Crystal record: HfAu2In (P4/mmm)

The starting structure is a calculated one from the Alexandria database (agm001140798).

How was it computed?
r2SCAN: meta-GGA DFT (our DFT code), gave the structure
HSE06: hybrid DFT (our DFT code), relaxed for itself

Computing times, on virtual CPUs of a shared AMD EPYC server
Method | k-points | One run
r2SCAN (our DFT code) | 12×12×5 | 48 s on 1 CPU
r2SCAN (VASP) | 12×12×5 | not given
r2SCAN-L (VASP) | 12×12×5 | not given
r2SCAN+SOC (our DFT code) | 12×12×5 | 98 s on 1 CPU
HSE06 (our DFT code) | 10×10×4 | 47 s on 4 CPUs
One run is the wall time to compute the 4-atom cell from scratch, at fixed geometry with those k-points, plus any analysis of its bands, orbitals and charges, which differs between methods.

The plasma energy is the unscreened one, from the bands' slopes on the Fermi surface, which was sampled on a fine grid of its own, and not on the k-mesh. It is not the plasmon's energy, which is shifted by transitions between bands. Among metals that have been measured, Drude fits to optical data mostly come within 10% of such values for simple and noble metals. They are up to about 40% lower for transition metals and their compounds, and lower still for strongly correlated ones. The mean over directions is a root mean square. Spin-orbit coupling can matter with Au and Hf: in tests on metals with 5d elements, it lowered the plasma energy by 5% typically and 17% at most. The product ρλ of resistivity and mean free path follows from the Fermi surface alone, which was sampled on a fine grid of its own, and not on the k-mesh. It assumes one mean free path λ for all electrons, and gives neither ρ nor λ by itself. The smaller it is, the less resistivity a thin film's or wire's surfaces add. As a guide to real films it is rough: among metals that have been measured, fits to resistivity against thickness match it for some, and are larger for most, at times tenfold. The mean over directions is a harmonic one. Spin-orbit coupling can matter with Au and Hf: in tests on W and Pt, it raised ρλ by 10 to 25%. HSE06 tends to make a metal's bands too wide and its moments too large, so a GGA is often nearer to measurement.

Where are the atoms?
{"space_group": "P4/mmm (No. 123)", "abc_angstrom": [3.242, 3.242, 7.447], "angles": [90, 90, 90], "sites": [["In", "1d", 0.5, 0.5, 0.5], ["Hf", "1c", 0.5, 0.5, 0], ["Au", "2g", 0, 0, 0.239]]}

What does the calculation predict?
Formation energy (eV/atom): r2SCAN gives −0.379, HSE06 gives −0.352
Volume per atom (Å³): r2SCAN gives 19.57, HSE06 gives 19.71
Drude plasma energy (mean over directions), in eV: r2SCAN gives 5.80
Resistivity times mean free path, ρλ (mean over directions), in 10⁻¹⁶ Ω m²: r2SCAN gives 10.63

It has no band gap in r2SCAN. It has none in HSE06 either.

What is known of its stability?
At 0 K, PBEsol in our DFT code finds an imaginary vibration in a supercell of 128 atoms, which may only come from too few k-points, though local-orbital PBEsol in the program CP2K finds no imaginary vibration at the zone centre.